Relaxed structures: K2Li2SeTe

In K2Li2SeTe, every K atom was replaced by Rb or Cs. Each began in the structure of K2Li2SeTe, and the atoms and the lattice relaxed within its symmetry.

K2Li2SeTe (P4mm), relaxed in PBEsol (GPAW):
{"group": "P4mm", "cell": {"a": 4.615, "c": 7.445}, "sites": [["K", "1a", 0, 0, 0.9997], ["K", "1b", 0.5, 0.5, 0.3212], ["Li", "2c", 0, 0.5, 0.6825], ["Se", "1b", 0.5, 0.5, 0.8658], ["Te", "1a", 0, 0, 0.4703]]}

K2Li2SeTe (P4mm), relaxed in AM05 (VASP):
{"group": "P4mm", "cell": {"a": 4.655, "c": 7.511}, "sites": [["K", "1a", 0, 0, 0.9983], ["K", "1b", 0.5, 0.5, 0.3237], ["Li", "2c", 0, 0.5, 0.6822], ["Se", "1b", 0.5, 0.5, 0.863], ["Te", "1a", 0, 0, 0.4725]]}

K2Li2SeTe (P4mm), relaxed in PBEsol+D3(BJ) (SIESTA):
{"group": "P4mm", "cell": {"a": 4.52, "c": 7.25}, "sites": [["K", "1a", 0, 0, 0.9997], ["K", "1b", 0.5, 0.5, 0.3205], ["Li", "2c", 0, 0.5, 0.6824], ["Se", "1b", 0.5, 0.5, 0.8689], ["Te", "1a", 0, 0, 0.4681]]}

Rb2Li2SeTe (P4mm), relaxed in PBEsol+D3(BJ) (SIESTA):
{"group": "P4mm", "cell": {"a": 4.622, "c": 7.484}, "sites": [["Li", "2c", 0, 0.5, 0.6821], ["Rb", "1a", 0, 0, 0.0017], ["Rb", "1b", 0.5, 0.5, 0.3182], ["Se", "1b", 0.5, 0.5, 0.8576], ["Te", "1a", 0, 0, 0.4802]]}

Cs2Li2SeTe (P4mm), relaxed in PBEsol (GPAW):
{"group": "P4mm", "cell": {"a": 4.808, "c": 8.046}, "sites": [["Cs", "1a", 0, 0, 0.0032], ["Cs", "1b", 0.5, 0.5, 0.3183], ["Li", "2c", 0, 0.5, 0.6812], ["Se", "1b", 0.5, 0.5, 0.8425], ["Te", "1a", 0, 0, 0.4956]]}

Cs2Li2SeTe (P4mm), relaxed in AM05 (VASP):
{"group": "P4mm", "cell": {"a": 4.852, "c": 8.168}, "sites": [["Cs", "1a", 0, 0, 0.9986], ["Cs", "1b", 0.5, 0.5, 0.3247], ["Li", "2c", 0, 0.5, 0.6807], ["Se", "1b", 0.5, 0.5, 0.839], ["Te", "1a", 0, 0, 0.4983]]}

Cs2Li2SeTe (P4mm), relaxed in HSE06 (VASP):
{"group": "P4mm", "cell": {"a": 4.868, "c": 8.171}, "sites": [["Cs", "1a", 0, 0, 0], ["Cs", "1b", 0.5, 0.5, 0.3226], ["Li", "2c", 0, 0.5, 0.6807], ["Se", "1b", 0.5, 0.5, 0.8386], ["Te", "1a", 0, 0, 0.4993]]}

Cs2Li2SeTe (P4mm), relaxed in PBEsol+D3(BJ) (SIESTA):
{"group": "P4mm", "cell": {"a": 4.684, "c": 7.833}, "sites": [["Cs", "1a", 0, 0, 0.0073], ["Cs", "1b", 0.5, 0.5, 0.3124], ["Li", "2c", 0, 0.5, 0.6818], ["Se", "1b", 0.5, 0.5, 0.8454], ["Te", "1a", 0, 0, 0.4933]]}

Rb2Li2SeTe (P4mm), held on the lattice of K2Li2SeTe, relaxed in PBEsol (GPAW):
{"group": "P4mm", "cell": {"a": 4.615, "c": 7.445}, "sites": [["Li", "2c", 0, 0.5, 0.6826], ["Rb", "1a", 0, 0, 0.0033], ["Rb", "1b", 0.5, 0.5, 0.3164], ["Se", "1b", 0.5, 0.5, 0.8566], ["Te", "1a", 0, 0, 0.4805]]}

Rb2Li2SeTe (P4mm), held on the lattice of K2Li2SeTe, relaxed in HSE06 (VASP):
{"group": "P4mm", "cell": {"a": 4.661, "c": 7.511}, "sites": [["Li", "2c", 0, 0.5, 0.6826], ["Rb", "1a", 0, 0, 0.0023], ["Rb", "1b", 0.5, 0.5, 0.3174], ["Se", "1b", 0.5, 0.5, 0.8537], ["Te", "1a", 0, 0, 0.4833]]}

Rb2Li2SeTe (P4mm), held on the lattice of K2Li2SeTe, relaxed in PBEsol+D3(BJ) (SIESTA):
{"group": "P4mm", "cell": {"a": 4.52, "c": 7.251}, "sites": [["Li", "2c", 0, 0.5, 0.6827], ["Rb", "1a", 0, 0, 0.0045], ["Rb", "1b", 0.5, 0.5, 0.315], ["Se", "1b", 0.5, 0.5, 0.8574], ["Te", "1a", 0, 0, 0.4798]]}
